Relaxed structures: C2N2Se3

In C2N2Se3, every Se atom was replaced by O, S or Te. Each began in the structure of C2N2Se3, and the atoms and the lattice relaxed within its symmetry.

C2N2Se3 (Pnma), relaxed in r2SCAN+D3(BJ) (our DFT code):
{"group": "Pnma", "cell": {"a": 9.98, "b": 13.394, "c": 4.414}, "sites": [["C", "8d", 0.2124, 0.6049, 0.9853], ["N", "8d", 0.1899, 0.0986, 0.6269], ["Se", "4c", 0.0357, 0.25, 0.9998], ["Se", "8d", 0.0605, 0.6123, 0.7517]]}

C2N2Se3 (Pnma), relaxed in HSE06+D3(BJ) (our DFT code):
{"group": "Pnma", "cell": {"a": 9.923, "b": 13.27, "c": 4.402}, "sites": [["C", "8d", 0.2113, 0.606, 0.9858], ["N", "8d", 0.191, 0.1, 0.6272], ["Se", "4c", 0.0379, 0.25, 0.999], ["Se", "8d", 0.0588, 0.6126, 0.7507]]}

C2N2O3 (Pnma), relaxed in r2SCAN+D3(BJ) (our DFT code):
{"group": "Pnma", "cell": {"a": 7.176, "b": 12.19, "c": 4.418}, "sites": [["C", "8d", 0.2399, 0.1202, 0.5322], ["N", "8d", 0.1389, 0.0884, 0.7176], ["O", "4c", 0.0487, 0.75, 0.921], ["O", "8d", 0.1545, 0.653, 0.815]]}

C2N2O3 (Pnma), relaxed in rVV10 (our DFT code):
{"group": "Pnma", "cell": {"a": 7.083, "b": 12.335, "c": 4.401}, "sites": [["C", "8d", 0.2367, 0.1177, 0.5315], ["N", "8d", 0.1355, 0.0861, 0.7224], ["O", "4c", 0.0469, 0.75, 0.9167], ["O", "8d", 0.1584, 0.6503, 0.8089]]}

C2N2O3 (Pnma), relaxed in HSE06+D3(BJ) (our DFT code):
{"group": "Pnma", "cell": {"a": 7.386, "b": 12.302, "c": 4.557}, "sites": [["C", "8d", 0.2439, 0.1222, 0.5365], ["N", "8d", 0.1472, 0.0899, 0.7145], ["O", "4c", 0.0547, 0.75, 0.9273], ["O", "8d", 0.1533, 0.6566, 0.8268]]}

C2N2S3 (Pnma), relaxed in r2SCAN+D3(BJ) (our DFT code):
{"group": "Pnma", "cell": {"a": 9.958, "b": 12.709, "c": 4.161}, "sites": [["C", "8d", 0.2098, 0.6094, 0.9842], ["N", "8d", 0.1902, 0.1001, 0.6251], ["S", "4c", 0.0173, 0.25, 0.0098], ["S", "8d", 0.0673, 0.6198, 0.7694]]}

C2N2S3 (Pnma), relaxed in rVV10 (our DFT code):
{"group": "Pnma", "cell": {"a": 9.955, "b": 12.703, "c": 4.15}, "sites": [["C", "8d", 0.2116, 0.6087, 0.9848], ["N", "8d", 0.1867, 0.1004, 0.6245], ["S", "4c", 0.0189, 0.25, 0.0032], ["S", "8d", 0.067, 0.6178, 0.7699]]}

C2N2S3 (Pnma), relaxed in HSE06+D3(BJ) (our DFT code):
{"group": "Pnma", "cell": {"a": 9.937, "b": 12.681, "c": 4.206}, "sites": [["C", "8d", 0.2096, 0.6101, 0.9846], ["N", "8d", 0.1908, 0.1007, 0.6233], ["S", "4c", 0.017, 0.25, 0.0087], ["S", "8d", 0.0668, 0.6208, 0.7715]]}

C2N2Te3 (Pnma), relaxed in rVV10 (our DFT code):
{"group": "Pnma", "cell": {"a": 10.28, "b": 14.698, "c": 4.724}, "sites": [["C", "8d", 0.2143, 0.5991, 0.9855], ["N", "8d", 0.191, 0.0946, 0.6233], ["Te", "4c", 0.0604, 0.25, 0.9838], ["Te", "8d", 0.0503, 0.6048, 0.7244]]}

C2N2Te3 (Pnma), relaxed in HSE06+D3(BJ) (our DFT code):
{"group": "Pnma", "cell": {"a": 10.086, "b": 14.355, "c": 4.686}, "sites": [["C", "8d", 0.2094, 0.6001, 0.989], ["N", "8d", 0.1971, 0.0949, 0.6311], ["Te", "4c", 0.0649, 0.25, 0.9895], ["Te", "8d", 0.0473, 0.606, 0.7245]]}

C2N2Te3 (Pnma), relaxed in LDA (CP2K):
{"group": "Pnma", "cell": {"a": 10.173, "b": 14.308, "c": 4.534}, "sites": [["C", "8d", 0.2203, 0.6004, 0.9811], ["N", "8d", 0.1812, 0.0971, 0.6148], ["Te", "4c", 0.0534, 0.25, 0.9703], ["Te", "8d", 0.0544, 0.6035, 0.7223]]}

C2N2S3 (Pnma), held on the lattice of C2N2Se3, relaxed in r2SCAN+D3(BJ) (our DFT code):
{"group": "Pnma", "cell": {"a": 9.925, "b": 13.382, "c": 4.439}, "sites": [["C", "8d", 0.2142, 0.6109, 0.9925], ["N", "8d", 0.1874, 0.0983, 0.6291], ["S", "4c", 0.01, 0.25, 0.009], ["S", "8d", 0.0738, 0.6257, 0.7841]]}

C2N2S3 (Pnma), held on the lattice of C2N2Se3, relaxed in rVV10 (our DFT code):
{"group": "Pnma", "cell": {"a": 10.026, "b": 13.442, "c": 4.382}, "sites": [["C", "8d", 0.2166, 0.6106, 0.9903], ["N", "8d", 0.1832, 0.099, 0.623], ["S", "4c", 0.0092, 0.25, 0.9988], ["S", "8d", 0.0737, 0.6241, 0.7853]]}

C2N2S3 (Pnma), held on the lattice of C2N2Se3, relaxed in HSE06+D3(BJ) (our DFT code):
{"group": "Pnma", "cell": {"a": 9.903, "b": 13.262, "c": 4.41}, "sites": [["C", "8d", 0.2139, 0.6116, 0.9922], ["N", "8d", 0.1877, 0.0995, 0.6278], ["S", "4c", 0.0106, 0.25, 0.0066], ["S", "8d", 0.0726, 0.6259, 0.7836]]}
